Relaxed structures: Ga3AlN4

One point defect at a time was put into Ga3AlN4: N vacancy (next to 4 Ga); Al vacancy. The perfect cell has 32 atoms. Its lattice was held, and the atoms relaxed.

A neutral N vacancy (next to 4 Ga) in Ga3AlN4 (Amm2), 32-atom cell, spin-polarized, relaxed in PBEsol (VASP):
{"group": "Cmm2", "cell": {"a": 6.32, "b": 12.638, "c": 8.927}, "sites": [["Al", "4c", 0.25, 0.25, 0.0008], ["Al", "4d", 0.2497, 0.5, 0.5], ["Ga", "4c", 0.25, 0.25, 0.4985], ["Ga", "4d", 0.2439, 0.5, 0.0052], ["Ga", "4e", 0, 0.1239, 0.751], ["Ga", "4e", 0, 0.1263, 0.2498], ["Ga", "4e", 0, 0.3752, 0.7501], ["Ga", "4e", 0, 0.381, 0.2456], ["N", "2a", 0, 0, 0.1257], ["N", "2a", 0, 0, 0.6198], ["N", "2b", 0, 0.5, 0.6197], ["N", "4e", 0, 0.2495, 0.6246], ["N", "4e", 0, 0.2527, 0.12], ["N", "8f", 0.2492, 0.3731, 0.8788], ["N", "8f", 0.2495, 0.378, 0.3759]]}

A neutral Al vacancy in Ga3AlN4 (Amm2), 32-atom cell, spin-polarized, relaxed in PBEsol (VASP):
{"group": "Cmm2", "cell": {"a": 6.32, "b": 12.638, "c": 8.927}, "sites": [["Al", "2b", 0, 0.5, 0.495], ["Al", "4e", 0, 0.2486, 0.0009], ["Ga", "2a", 0, 0, 0.9995], ["Ga", "2b", 0, 0.5, 0.998], ["Ga", "4e", 0, 0.2514, 0.503], ["Ga", "8f", 0.2468, 0.3752, 0.2482], ["Ga", "8f", 0.2492, 0.375, 0.7515], ["N", "4c", 0.25, 0.25, 0.1181], ["N", "4c", 0.25, 0.25, 0.6266], ["N", "4d", 0.2158, 0.5, 0.636], ["N", "4d", 0.2495, 0.5, 0.1241], ["N", "4e", 0, 0.1269, 0.8777], ["N", "4e", 0, 0.1398, 0.3605], ["N", "4e", 0, 0.3707, 0.8815], ["N", "4e", 0, 0.3778, 0.3755]]}
